Relaxed structures: Hf4CN

Films of Hf4CN with (100) faces were cut to different thicknesses. Each has the bulk's composition, and bare surfaces. Indices refer to the conventional cell of the ordered crystal (I41md). On the tetragonal axes of the simpler crystal in which C and N aren't told apart, (100) is of the type {110}. The in-plane lattice was held at the bulk's, and all atoms relaxed.

The (100) surface of Hf4CN (I41md), 3.8 Å film, relaxed in r2SCAN:
12
Lattice="7.5878 0 0 0 6.5941 0 0 0 16.0853" pbc="T T F"
Hf 0 0.039 6.604
Hf 0 3.3 6.617
C 3.794 0.026 8.043
N 0 1.627 8.043
Hf 2.291 1.712 8.043
Hf 5.297 1.712 8.043
N 3.794 3.297 8.043
Hf 2.296 4.915 8.043
Hf 5.292 4.915 8.043
C 0 5.003 8.043
Hf 0 0.039 9.481
Hf 0 3.3 9.468

The (100) surface of Hf4CN (I41md), 3.8 Å film, relaxed in PBEsol:
12
Lattice="7.5432 0 0 0 6.5471 0 0 0 16.0853" pbc="T T F"
Hf 0 0.037 6.613
Hf 0 3.275 6.62
C 3.772 0.027 8.043
N 0 1.629 8.043
Hf 2.273 1.698 8.043
Hf 5.27 1.698 8.043
N 3.772 3.274 8.043
Hf 2.279 4.883 8.043
Hf 5.264 4.883 8.043
C 0 4.955 8.043
Hf 0 0.037 9.473
Hf 0 3.275 9.466

The (100) surface of Hf4CN (I41md), 7.5 Å film, relaxed in r2SCAN:
24
Lattice="7.5878 0 0 0 6.5941 0 0 0 19.8569" pbc="T T F"
Hf 0 0.036 6.64
Hf 0 3.296 6.657
C 3.794 0.043 7.954
Hf 2.274 1.702 7.989
Hf 5.314 1.702 7.989
N 3.794 3.287 7.959
Hf 2.274 4.931 7.994
Hf 5.314 4.931 7.994
N 0 1.636 8.083
C 0 4.988 8.086
Hf 0 0.044 9.604
Hf 0 3.286 9.608
Hf 3.794 6.583 10.249
Hf 3.794 3.341 10.253
C 3.794 1.691 11.771
N 3.794 4.934 11.774
Hf 1.52 1.634 11.863
Hf 6.068 1.634 11.863
C 0 3.34 11.903
Hf 1.52 4.999 11.868
Hf 6.068 4.999 11.868
N 0 6.584 11.898
Hf 3.794 3.333 13.217
Hf 3.794 6.593 13.2

The (100) surface of Hf4CN (I41md), 7.5 Å film, relaxed in PBEsol:
24
Lattice="7.5432 0 0 0 6.5471 0 0 0 19.8569" pbc="T T F"
Hf 0 0.032 6.655
Hf 0 3.274 6.671
C 3.772 0.041 7.959
Hf 2.257 1.689 8.02
Hf 5.286 1.689 8.02
N 3.772 3.267 7.973
Hf 2.258 4.898 8.015
Hf 5.285 4.898 8.015
N 0 1.632 8.092
C 0 4.946 8.099
Hf 0 0.044 9.605
Hf 0 3.263 9.615
Hf 3.772 6.536 10.242
Hf 3.772 3.318 10.252
Hf 1.513 1.625 11.842
Hf 6.03 1.625 11.842
C 3.772 1.672 11.758
N 3.772 4.906 11.765
Hf 1.515 4.962 11.837
Hf 6.028 4.962 11.837
C 0 3.314 11.898
N 0 6.54 11.884
Hf 3.772 0 13.186
Hf 3.772 3.305 13.202

The (100) surface of Hf4CN (I41md), 11.3 Å film, relaxed in r2SCAN:
36
Lattice="7.5878 0 0 0 6.5941 0 0 0 23.6285" pbc="T T F"
Hf 0 0.038 6.623
Hf 0 3.3 6.639
C 3.794 0.043 7.966
Hf 2.275 1.699 7.985
Hf 5.313 1.699 7.985
N 3.794 3.289 7.984
Hf 2.278 4.934 7.998
Hf 5.31 4.934 7.998
C 0 4.994 8.048
N 0 1.633 8.052
Hf 0 0.046 9.597
Hf 0 3.286 9.58
Hf 3.794 3.338 10.275
Hf 3.794 6.585 10.265
Hf 1.546 1.639 11.814
Hf 6.042 1.639 11.814
C 3.794 1.685 11.814
C 0 3.341 11.814
N 3.794 4.937 11.814
Hf 1.552 4.989 11.814
Hf 6.035 4.989 11.814
N 0 6.582 11.814
Hf 3.794 3.338 13.353
Hf 3.794 6.585 13.364
Hf 0 0.046 14.032
Hf 0 3.286 14.048
N 0 1.633 15.576
Hf 2.275 1.699 15.644
Hf 5.313 1.699 15.644
N 3.794 3.289 15.644
Hf 2.278 4.934 15.631
Hf 5.31 4.934 15.631
C 0 4.994 15.581
C 3.794 0.043 15.663
Hf 0 0.038 17.005
Hf 0 3.3 16.99

The (100) surface of Hf4CN (I41md), 11.3 Å film, relaxed in PBEsol:
36
Lattice="7.5432 0 0 0 6.5471 0 0 0 23.6285" pbc="T T F"
Hf 0 0.033 6.645
Hf 0 3.278 6.657
C 3.772 0.039 7.977
Hf 2.256 1.686 8.03
Hf 5.287 1.686 8.03
N 3.772 3.267 7.997
Hf 2.261 4.899 8.034
Hf 5.282 4.899 8.034
N 0 1.626 8.078
C 0 4.954 8.078
Hf 0 0.045 9.608
Hf 0 3.263 9.591
Hf 3.772 3.312 10.285
Hf 3.772 6.542 10.269
Hf 1.537 1.633 11.814
Hf 6.006 1.633 11.814
C 3.772 1.666 11.814
C 0 3.315 11.814
Hf 1.546 4.95 11.814
N 3.772 4.91 11.814
Hf 5.997 4.95 11.814
N 0 6.539 11.814
Hf 3.772 3.312 13.344
Hf 3.772 6.542 13.359
Hf 0 0.045 14.021
Hf 0 3.263 14.037
N 0 1.626 15.55
Hf 2.256 1.686 15.599
Hf 5.287 1.686 15.599
N 3.772 3.267 15.631
Hf 2.261 4.899 15.595
Hf 5.282 4.899 15.595
C 0 4.954 15.55
C 3.772 0.039 15.651
Hf 0 0.033 16.983
Hf 0 3.278 16.971
